Relaxed structures: Te6O11Br2

In Te6O11Br2, one Te atom in 12 (3-fold site) was replaced by Al or Bi. All runs used one cell of 38 atoms, in which the atoms and the lattice relaxed.

Te6O11Br2 (Cmcm), relaxed in r2SCAN+D3(BJ):
{"group": "Cmcm", "cell": {"a": 11.844, "b": 6.897, "c": 15.556}, "sites": [["Br", "8g", 0.1693, 0.3103, 0.75], ["O", "4c", 0, 0.0682, 0.25], ["O", "8f", 0, 0.4237, 0.1133], ["O", "16h", 0.1191, 0.082, 0.0946], ["O", "16h", 0.1498, 0.3354, 0.5355], ["Te", "8f", 0, 0.0712, 0.6402], ["Te", "16h", 0.1554, 0.3711, 0.086]]}

Al substituting for Te (3-fold site) in Te6O11Br2 (Cmcm), 1 in 12, spin-polarized, relaxed in r2SCAN+D3(BJ):
38
Lattice="-0.0626 -3.4665 -5.8071 0.0626 3.4665 -5.8071 15.6659 0.287 0" pbc="T T T"
O 14.151 0.038 -10.279
O 9.225 -0.586 -10.185
O 6.365 0.583 -10.218
O 1.503 0.659 -10.18
O 15.097 -0.724 -7.846
Br 3.984 1.364 -7.779
Te 1.309 -0.79 -7.679
Te 14.432 1.705 -7.661
O 8.368 -1.14 -7.562
Te 6.465 -0.911 -7.647
Te 9.156 0.883 -7.648
O 7.283 1.144 -7.587
Br 11.983 -1.216 -7.526
O 0.663 1.28 -7.502
Te 9.888 -3.039 -5.807
O 3.865 -2.919 -5.807
Al 13.036 -2.909 -5.807
O 1.591 -0.521 -5.807
O 6.072 -0.516 -5.807
O 9.577 0.541 -5.807
O 14.067 1.113 -5.807
Te 5.657 2.999 -5.807
O 11.684 3.038 -5.807
Te 2.246 3.088 -5.807
Br 11.983 -1.216 -4.089
O 8.368 -1.14 -4.053
O 0.663 1.28 -4.112
Te 6.465 -0.911 -3.967
Te 9.156 0.883 -3.966
O 7.283 1.144 -4.028
Te 14.432 1.705 -3.953
Te 1.309 -0.79 -3.936
O 15.097 -0.724 -3.768
Br 3.984 1.364 -3.835
O 9.225 -0.586 -1.429
O 6.365 0.583 -1.397
O 1.503 0.659 -1.434
O 14.151 0.038 -1.335

Al substituting for Te (3-fold site) in Te6O11Br2 (Cmcm), 1 in 12, spin-polarized, relaxed in PBE+D3(BJ):
38
Lattice="-0.0697 -3.4745 -5.7838 0.0697 3.4745 -5.7838 15.7513 0.3183 0" pbc="T T T"
O 14.217 0.099 -10.203
O 9.275 -0.522 -10.108
O 6.402 0.537 -10.142
O 1.505 0.629 -10.112
O 15.174 -0.661 -7.76
Br 4.008 1.356 -7.775
Te 1.336 -0.8 -7.668
Te 14.519 1.737 -7.652
Te 6.488 -0.937 -7.642
Te 9.196 0.927 -7.643
O 7.294 1.173 -7.554
Br 12.027 -1.174 -7.497
O 8.42 -1.145 -7.536
O 0.699 1.328 -7.483
Te 9.944 -2.983 -5.784
O 3.877 -2.936 -5.784
Al 13.101 -2.894 -5.784
O 1.712 -0.509 -5.784
O 6.047 -0.538 -5.784
O 9.652 0.58 -5.784
O 14.12 1.16 -5.784
Te 5.685 2.96 -5.784
Te 2.262 3.051 -5.784
O 11.754 3.064 -5.784
Br 12.027 -1.174 -4.071
O 0.699 1.328 -4.084
O 8.42 -1.145 -4.032
O 7.294 1.173 -4.014
Te 6.488 -0.937 -3.926
Te 1.336 -0.8 -3.9
Te 9.196 0.927 -3.925
Te 14.519 1.737 -3.915
O 15.174 -0.661 -3.808
Br 4.008 1.356 -3.793
O 9.275 -0.522 -1.46
O 1.505 0.629 -1.456
O 14.217 0.099 -1.364
O 6.402 0.537 -1.425

Bi substituting for Te (3-fold site) in Te6O11Br2 (Cmcm), 1 in 12, relaxed in r2SCAN+D3(BJ):
38
Lattice="0.0278 -3.4738 -5.8986 -0.0278 3.4738 -5.8986 15.6485 -0.1271 0" pbc="T T T"
O 9.257 -0.668 -10.384
O 1.578 0.532 -10.379
O 6.35 0.467 -10.381
O 14.321 -0.613 -10.303
Br 11.706 -1.312 -7.915
Br 3.895 1.212 -7.868
O 8.369 -1.227 -7.684
Te 6.486 -0.999 -7.738
Te 1.254 -0.927 -7.727
Te 9.13 0.83 -7.737
O 7.232 1.033 -7.658
Te 14.263 1.016 -7.74
O 0.532 1.071 -7.679
O 15.066 -1.428 -7.608
O 3.992 -3.077 -5.899
Te 10.092 -3.132 -5.899
Bi 13.609 -2.717 -5.899
O 6.049 -0.656 -5.899
O 1.724 -0.567 -5.899
O 9.551 0.453 -5.899
O 13.917 0.502 -5.899
Te 5.619 2.894 -5.899
O 11.686 2.949 -5.899
Te 2.206 2.961 -5.899
O 15.066 -1.428 -4.189
O 8.369 -1.227 -4.114
Te 6.486 -0.999 -4.059
Te 1.254 -0.927 -4.07
Te 9.13 0.83 -4.06
O 7.232 1.033 -4.139
Te 14.263 1.016 -4.057
O 0.532 1.071 -4.119
Br 11.706 -1.312 -3.882
Br 3.895 1.212 -3.929
O 14.321 -0.613 -1.494
O 9.257 -0.668 -1.413
O 1.578 0.532 -1.418
O 6.35 0.467 -1.416

Bi substituting for Te (3-fold site) in Te6O11Br2 (Cmcm), 1 in 12, relaxed in PBE+D3(BJ):
38
Lattice="0.0227 -3.4757 -5.871 -0.0227 3.4757 -5.871 15.7113 -0.1038 0" pbc="T T T"
O 9.278 -0.593 -10.302
O 6.377 0.422 -10.298
O 1.565 0.482 -10.298
O 14.364 -0.56 -10.211
Br 11.75 -1.267 -7.915
Br 3.921 1.184 -7.858
O 8.421 -1.23 -7.655
Te 6.509 -1.018 -7.728
Te 1.282 -0.946 -7.719
Te 9.167 0.878 -7.728
Te 14.332 1.04 -7.736
O 0.569 1.097 -7.65
O 15.117 -1.383 -7.587
O 7.239 1.059 -7.625
O 3.995 -3.089 -5.871
Te 10.124 -3.06 -5.871
Bi 13.646 -2.673 -5.871
O 6.025 -0.672 -5.871
O 1.791 -0.583 -5.871
O 9.633 0.496 -5.871
O 13.934 0.537 -5.871
Te 5.64 2.849 -5.871
Te 2.215 2.909 -5.871
O 11.73 2.984 -5.871
O 15.117 -1.383 -4.156
O 8.421 -1.23 -4.087
O 0.569 1.097 -4.092
O 7.239 1.059 -4.117
Te 6.509 -1.018 -4.014
Te 1.282 -0.946 -4.023
Te 9.167 0.878 -4.014
Te 14.332 1.04 -4.006
Br 3.921 1.184 -3.884
Br 11.75 -1.267 -3.827
O 14.364 -0.56 -1.531
O 9.278 -0.593 -1.44
O 6.377 0.422 -1.444
O 1.565 0.482 -1.444
